Relaxed structures: AgAuO2

In AgAuO2, every Ag atom was replaced by Na, K or Cu. Each began in the structure of AgAuO2, and the atoms and the lattice relaxed within its symmetry.

KAuO2 (P-3m1), held on the lattice of AgAuO2, relaxed in PBEsol (VASP):
{"group": "P-3m1", "cell": {"a": 3.312, "c": 5.633}, "sites": [["Au", "1a", 0, 0, 0], ["K", "1b", 0, 0, 0.5], ["O", "2d", "1/3", "2/3", 0.1759]]}
